Crystal record: LaY2Fe4Ni5 (C2)

LaY2Fe4Ni5 was derived from LaY2Ni9 (R-3m) by replacing 44.4% of the Ni by Fe in an ordered pattern.

How was it computed?
VASP relaxed the cell in r2SCAN, with PBE PAW potentials (Fe, Ni, Y_sv, La), a 450 eV cutoff, Gaussian smearing of 0.1 eV. A copy was also relaxed with PBEsol (VASP) and the machine-learned potential MACE-MPA-0.

Computing times, on virtual CPUs of a shared Intel Xeon server
Method | k-points | One run
r2SCAN (VASP) | 8×8×8 | not given
PBEsol (VASP) | 8×8×8 | not given
MACE-MPA-0 | n/a | under 1 s on 1 CPU
PBEsol+DMFT (w2dynamics) | 8×8×4 | 16 min on 16 CPUs
One run is the wall time to compute the 12-atom cell from scratch, at fixed geometry with those k-points, plus any analysis of its bands, orbitals and charges, which differs between methods. DMFT's k-points and times are for primitive cells, which can have fewer atoms, and one run covers its bands and all the iterations of its loop.

r2SCAN tends to overstate a metal's moments. The spins were started parallel, and another order may lie lower.

Where are the atoms?
The crystal is monoclinic (C2). Its primitive cell in extended XYZ format, in Å:
12
Lattice="-5.1467 0 0 2.5734 -4.3185 0.0001 2.5734 1.4388 8.3121" pbc="T T T"
Ni 2.496 -1.44 4.156
Ni 0.024 0.008 8.292
Ni 0.024 -2.888 0.02
Ni -1.269 -2.177 2.051
Ni -1.269 -0.703 6.261
Fe 1.306 -0.716 6.261
Fe 2.577 -2.859 6.276
Fe -2.569 -0.021 2.036
Fe 1.306 -2.164 2.051
Y -0.036 0.002 3.524
Y -0.036 -2.882 4.788
La -5.128 0 0

What does the calculation predict?
Formation energy (eV/atom): r2SCAN gives −0.147, PBEsol gives −0.183, MACE-MPA-0 gives −0.178
Spin moment per atom (μB): r2SCAN gives 0.92, PBEsol gives 0.78
Volume per atom (Å³): r2SCAN gives 15.40, PBEsol gives 14.56, MACE-MPA-0 gives 15.39
Bulk modulus (GPa): MACE-MPA-0 gives 107

It has no band gap in r2SCAN, and the states at the Fermi level are mainly Fe d and Ni d. Dynamical mean-field theory (PBEsol+DMFT in w2dynamics; U = 6.6 eV and J = 0.82 eV on Fe d; U = 8.5 eV and J = 0.93 eV on Ni d; no 4f states) describes the paramagnet at 600 K. Such results depend on U and J. The paramagnet is a metal whose quasiparticles are damped, so its mass enhancement is rough. It has a mass enhancement of 3.7 and unscreened d moments of up to 1.9 μB.

What is known of its stability?
At 0 K, MACE-MPA-0 finds no imaginary vibration in a supercell of 48 atoms. Its r2SCAN energy of mixing from LaY2Ni9 and LaY2Fe9 in the R-3m structure is +10 meV/atom.